Relaxed structures: MgCu5

Films of MgCu5 with (10-10) faces were cut to different thicknesses. Each has the bulk's composition, and bare surfaces. Indices refer to the conventional cell of the ordered crystal (R32). On the hexagonal axes of the simpler crystal in which Mg and Cu aren't told apart, (10-10) is of the type {11-20}. The in-plane lattice was held at the bulk's, and all atoms relaxed.

MgCu5 (R32), relaxed in r2SCAN:
{"group": "R32", "cell": {"a": 4.505, "c": 12.686}, "sites": [["Cu", "6c", 0, 0, 0.3301], ["Cu", "9e", 0, 0.3229, 0.5], ["Mg", "3a", 0, 0, 0]]}

MgCu5 (R32), relaxed in PBEsol:
{"group": "R32", "cell": {"a": 4.488, "c": 12.642}, "sites": [["Cu", "6c", 0, 0, 0.3303], ["Cu", "9e", 0, 0.3231, 0.5], ["Mg", "3a", 0, 0, 0]]}

MgCu5 (R32), relaxed in r2SCAN+rVV10:
{"group": "R32", "cell": {"a": 4.486, "c": 12.634}, "sites": [["Cu", "6c", 0, 0, 0.3302], ["Cu", "9e", 0, 0.3231, 0.5], ["Mg", "3a", 0, 0, 0]]}

The (10-10) surface of MgCu5 (R32), 3.9 Å film, relaxed in r2SCAN:
18
Lattice="4.5049 0 0 0 12.6858 0 0 0 15.6705" pbc="T T F"
Mg 2.419 4.195 6.243
Cu 0.705 6.263 6.615
Cu 2.106 8.424 6.612
Cu 0.758 2.067 6.659
Cu 0.801 10.681 6.677
Cu 2.267 0.046 6.792
Cu 3.041 2.114 7.835
Cu 0.03 4.204 7.79
Cu 2.96 6.316 7.819
Mg 4.403 8.457 7.835
Cu 0.03 0.025 7.88
Cu 2.96 10.598 7.852
Cu 2.267 4.182 8.879
Cu 0.758 2.162 9.012
Cu 0.801 6.234 8.994
Cu 2.106 8.491 9.058
Cu 0.705 10.651 9.056
Mg 2.419 0.034 9.428

The (10-10) surface of MgCu5 (R32), 3.9 Å film, relaxed in PBEsol:
18
Lattice="4.4879 0 0 0 12.6424 0 0 0 15.6705" pbc="T T F"
Mg 2.411 4.183 6.244
Cu 0.703 6.243 6.621
Cu 2.102 8.392 6.614
Cu 0.754 2.064 6.661
Cu 0.801 10.64 6.674
Cu 2.252 0.047 6.792
Cu 3.029 2.107 7.835
Cu 0.023 4.191 7.806
Cu 2.953 6.293 7.827
Mg 4.387 8.428 7.835
Cu 2.953 10.563 7.843
Cu 0.023 0.023 7.864
Cu 2.252 4.167 8.879
Cu 0.754 2.15 9.009
Cu 0.801 6.217 8.997
Cu 0.703 10.614 9.049
Cu 2.102 8.464 9.056
Mg 2.411 0.031 9.427

The (10-10) surface of MgCu5 (R32), 3.9 Å film, relaxed in r2SCAN+rVV10:
18
Lattice="4.4858 0 0 0 12.6344 0 0 0 15.6705" pbc="T T F"
Mg 2.417 4.176 6.234
Cu 0.699 6.239 6.616
Cu 2.103 8.394 6.612
Cu 0.749 2.057 6.659
Cu 0.788 10.639 6.675
Cu 2.262 0.044 6.792
Cu 3.023 2.106 7.835
Cu 0.033 4.186 7.788
Cu 2.943 6.292 7.819
Mg 4.389 8.423 7.835
Cu 0.033 0.026 7.882
Cu 2.943 10.554 7.852
Cu 2.262 4.167 8.879
Cu 0.749 2.154 9.012
Cu 0.788 6.207 8.996
Cu 2.103 8.452 9.059
Cu 0.699 10.607 9.054
Mg 2.417 0.035 9.436

The (10-10) surface of MgCu5 (R32), 5.2 Å film, relaxed in r2SCAN:
24
Lattice="4.5049 0 0 0 12.6858 0 0 0 16.9661" pbc="T T F"
Mg 2.477 4.144 6.274
Cu 0.718 6.236 6.64
Cu 2.104 8.433 6.618
Cu 2.213 0.073 6.683
Cu 0.803 10.674 6.759
Cu 0.812 2.097 6.874
Cu 2.936 6.293 7.654
Mg 4.401 8.443 7.737
Cu 2.976 10.591 7.711
Cu 3.064 2.134 7.842
Cu 4.429 12.68 7.786
Cu 0.097 4.231 7.868
Cu 2.349 4.226 9.098
Cu 0.812 6.323 9.124
Mg 2.148 0.014 9.229
Cu 2.177 8.463 9.18
Cu 0.683 2.164 9.312
Cu 0.724 10.552 9.255
Cu 3.065 6.36 10.092
Cu 3.056 10.469 10.207
Cu 4.356 0.024 10.348
Cu 2.97 2.222 10.326
Cu 4.466 8.384 10.283
Mg 0.224 4.313 10.692

The (10-10) surface of MgCu5 (R32), 5.2 Å film, relaxed in PBEsol:
24
Lattice="4.4879 0 0 0 12.6424 0 0 0 16.9661" pbc="T T F"
Mg 2.466 4.132 6.272
Cu 0.719 6.216 6.645
Cu 2.102 8.405 6.619
Cu 2.204 0.071 6.689
Cu 0.799 10.638 6.756
Cu 0.803 2.09 6.868
Cu 2.93 6.27 7.667
Mg 4.387 8.416 7.733
Cu 2.965 10.555 7.719
Cu 3.048 2.127 7.845
Cu 4.413 12.638 7.789
Cu 0.09 4.216 7.876
Cu 2.334 4.212 9.09
Cu 0.804 6.301 9.121
Mg 2.143 0.012 9.234
Cu 2.169 8.433 9.177
Cu 0.721 10.516 9.247
Cu 0.686 2.158 9.299
Cu 3.047 6.339 10.098
Cu 3.043 10.432 10.21
Cu 4.346 0.023 10.347
Cu 2.963 2.212 10.321
Cu 4.448 8.357 10.277
Mg 0.222 4.296 10.694

The (10-10) surface of MgCu5 (R32), 5.2 Å film, relaxed in r2SCAN+rVV10:
24
Lattice="4.4858 0 0 0 12.6344 0 0 0 16.9661" pbc="T T F"
Mg 2.482 4.128 6.262
Cu 0.712 6.207 6.639
Cu 2.102 8.399 6.608
Cu 2.209 0.072 6.685
Cu 0.791 10.634 6.751
Cu 0.798 2.088 6.865
Cu 2.921 6.269 7.664
Mg 4.388 8.41 7.733
Cu 2.955 10.545 7.72
Cu 3.041 2.127 7.846
Cu 4.414 12.63 7.799
Cu 0.101 4.211 7.874
Cu 2.344 4.212 9.092
Cu 0.798 6.296 9.12
Mg 2.145 0.013 9.233
Cu 2.171 8.428 9.167
Cu 0.712 10.512 9.246
Cu 0.679 2.154 9.302
Cu 3.041 6.335 10.101
Cu 3.034 10.423 10.215
Cu 2.955 2.216 10.328
Cu 4.452 8.351 10.281
Cu 4.344 0.024 10.358
Mg 0.239 4.295 10.704

The (10-10) surface of MgCu5 (R32), 6.5 Å film, relaxed in r2SCAN:
30
Lattice="4.5049 0 0 0 12.6858 0 0 0 18.2617" pbc="T T F"
Mg 2.444 4.19 6.298
Cu 2.222 0.078 6.632
Cu 0.763 6.248 6.709
Cu 2.153 8.397 6.678
Cu 0.831 10.666 6.693
Cu 0.787 2.096 6.776
Cu 2.989 10.577 7.737
Cu 4.442 12.683 7.738
Cu 3.035 2.137 7.847
Cu 0.057 4.212 7.805
Mg 4.447 8.449 7.781
Cu 2.974 6.297 7.854
Mg 2.206 0 9.131
Cu 2.25 4.186 9.054
Cu 0.76 6.343 9.131
Cu 0.657 10.589 9.098
Cu 0.657 2.097 9.163
Cu 2.25 8.5 9.208
Cu 2.974 6.389 10.407
Cu 3.035 10.549 10.415
Cu 4.442 0.003 10.523
Cu 2.989 2.109 10.524
Mg 4.447 4.237 10.48
Cu 0.057 8.474 10.457
Cu 0.787 10.59 11.485
Cu 0.831 2.02 11.569
Cu 2.153 4.289 11.583
Cu 0.763 6.438 11.553
Cu 2.222 12.608 11.63
Mg 2.444 8.495 11.963

The (10-10) surface of MgCu5 (R32), 6.5 Å film, relaxed in PBEsol:
30
Lattice="4.4879 0 0 0 12.6424 0 0 0 18.2617" pbc="T T F"
Mg 2.436 4.176 6.296
Cu 2.215 0.078 6.638
Cu 0.762 6.227 6.712
Cu 2.146 8.371 6.679
Cu 0.827 10.631 6.696
Cu 0.78 2.09 6.781
Cu 4.425 -0.001 7.746
Cu 2.979 10.542 7.745
Cu 0.052 4.2 7.818
Mg 4.429 8.42 7.775
Cu 3.021 2.132 7.856
Cu 2.965 6.275 7.861
Mg 2.197 0 9.131
Cu 2.239 4.175 9.057
Cu 0.76 6.321 9.131
Cu 0.66 10.549 9.098
Cu 0.66 2.094 9.164
Cu 2.239 8.468 9.205
Cu 2.965 6.368 10.401
Cu 0.052 8.443 10.444
Cu 3.021 10.51 10.406
Cu 4.425 0.001 10.515
Cu 2.979 2.1 10.517
Mg 4.429 4.222 10.486
Cu 0.762 6.415 11.55
Cu 0.78 10.553 11.481
Cu 0.827 2.011 11.565
Cu 2.146 4.271 11.583
Cu 2.215 12.565 11.624
Mg 2.436 8.467 11.966

The (10-10) surface of MgCu5 (R32), 6.5 Å film, relaxed in r2SCAN+rVV10:
30
Lattice="4.4858 0 0 0 12.6344 0 0 0 18.2617" pbc="T T F"
Mg 2.449 4.177 6.286
Cu 2.218 0.079 6.634
Cu 0.753 6.218 6.706
Cu 2.15 8.362 6.67
Cu 0.82 10.626 6.69
Cu 0.777 2.091 6.778
Cu 2.971 10.532 7.743
Cu 4.425 -0.001 7.75
Cu 0.06 4.196 7.817
Mg 4.434 8.414 7.778
Cu 3.015 2.132 7.855
Cu 2.955 6.273 7.858
Mg 2.198 0 9.131
Cu 2.245 4.174 9.059
Cu 0.75 6.317 9.131
Cu 0.655 10.544 9.097
Cu 0.655 2.091 9.165
Cu 2.245 8.461 9.203
Cu 2.955 6.362 10.404
Cu 0.06 8.438 10.445
Cu 3.015 10.502 10.407
Cu 4.425 0.001 10.511
Cu 2.971 2.102 10.519
Mg 4.434 4.221 10.484
Cu 0.777 10.543 11.484
Cu 0.82 2.009 11.571
Cu 2.15 4.273 11.592
Cu 0.753 6.416 11.556
Cu 2.218 12.556 11.628
Mg 2.449 8.457 11.976

The (10-10) surface of MgCu5 (R32), 7.8 Å film, relaxed in r2SCAN:
36
Lattice="4.5049 0 0 0 12.6858 0 0 0 19.5573" pbc="T T F"
Mg 2.439 4.195 6.234
Cu 2.242 0.076 6.621
Cu 2.159 8.415 6.624
Cu 0.771 6.257 6.71
Cu 0.806 2.094 6.779
Cu 0.883 10.672 6.787
Cu 3.044 10.587 7.749
Cu 4.458 0.003 7.754
Cu 3.046 2.146 7.808
Cu 0.045 4.215 7.767
Cu 2.975 6.3 7.801
Mg 4.448 8.454 7.757
Cu 2.235 4.204 9.027
Cu 2.223 8.506 9.134
Mg 2.222 12.672 9.141
Cu 0.651 2.088 9.189
Cu 0.732 6.354 9.168
Cu 0.659 10.568 9.249
Cu 2.912 6.346 10.308
Cu 2.903 2.14 10.368
Mg 4.475 4.242 10.417
Cu 4.476 8.408 10.424
Cu 2.985 10.56 10.389
Cu 4.487 0.025 10.53
Cu 0.794 2.083 11.749
Cu 2.297 0.014 11.79
Cu 2.205 4.226 11.804
Cu 0.792 6.328 11.808
Mg 2.195 8.46 11.8
Cu 0.723 10.614 11.756
Cu 3.059 2.134 12.779
Cu 3.135 6.242 12.771
Cu 3.023 10.658 12.847
Cu 4.495 4.153 12.937
Cu 4.412 8.5 12.933
Mg 0.186 0.033 13.323

The (10-10) surface of MgCu5 (R32), 7.8 Å film, relaxed in PBEsol:
36
Lattice="4.4879 0 0 0 12.6424 0 0 0 19.5573" pbc="T T F"
Mg 2.43 4.181 6.239
Cu 2.232 0.074 6.629
Cu 2.153 8.387 6.632
Cu 0.769 6.237 6.717
Cu 0.799 2.087 6.783
Cu 0.875 10.635 6.787
Cu 4.44 0.003 7.759
Cu 3.033 2.139 7.818
Cu 0.042 4.201 7.779
Cu 2.966 6.278 7.814
Mg 4.431 8.425 7.758
Cu 3.03 10.55 7.76
Cu 2.225 4.19 9.033
Cu 2.215 8.474 9.138
Mg 2.213 12.629 9.142
Cu 0.654 2.083 9.189
Cu 0.734 6.333 9.171
Cu 0.662 10.532 9.245
Cu 2.906 6.325 10.313
Cu 2.898 2.131 10.368
Mg 4.457 4.227 10.415
Cu 4.459 8.382 10.419
Cu 2.978 10.524 10.387
Cu 4.469 0.025 10.524
Cu 0.789 2.075 11.739
Cu 0.722 10.579 11.743
Cu 2.286 0.013 11.778
Cu 2.196 4.211 11.798
Cu 0.786 6.306 11.797
Mg 2.187 8.431 11.799
Cu 3.043 2.127 12.774
Cu 3.119 6.221 12.77
Cu 3.012 10.62 12.84
Cu 4.476 4.14 12.928
Cu 4.397 8.469 12.925
Mg 0.186 0.033 13.319

The (10-10) surface of MgCu5 (R32), 7.8 Å film, relaxed in r2SCAN+rVV10:
36
Lattice="4.4858 0 0 0 12.6344 0 0 0 19.5573" pbc="T T F"
Mg 2.439 4.178 6.23
Cu 2.237 0.075 6.627
Cu 2.154 8.38 6.627
Cu 0.765 6.229 6.716
Cu 0.795 2.085 6.78
Cu 0.87 10.63 6.783
Cu 4.441 0.002 7.768
Cu 3.027 2.138 7.818
Cu 0.047 4.197 7.778
Cu 2.961 6.274 7.811
Mg 4.432 8.42 7.762
Cu 3.023 10.541 7.76
Cu 2.227 4.188 9.032
Cu 2.216 8.468 9.136
Mg 2.214 12.622 9.143
Cu 0.651 2.08 9.188
Cu 0.729 6.329 9.171
Cu 0.659 10.526 9.244
Cu 2.902 6.32 10.313
Cu 2.894 2.131 10.369
Mg 4.457 4.224 10.414
Cu 4.459 8.378 10.421
Cu 2.972 10.517 10.386
Cu 4.47 0.024 10.526
Cu 0.784 2.073 11.739
Cu 0.718 10.572 11.746
Cu 2.29 0.014 11.78
Cu 2.198 4.21 11.789
Cu 0.78 6.305 11.797
Mg 2.189 8.426 11.796
Cu 3.038 2.126 12.777
Cu 3.113 6.215 12.774
Cu 3.008 10.617 12.842
Cu 4.48 4.137 12.931
Cu 4.397 8.466 12.93
Mg 0.196 0.033 13.328
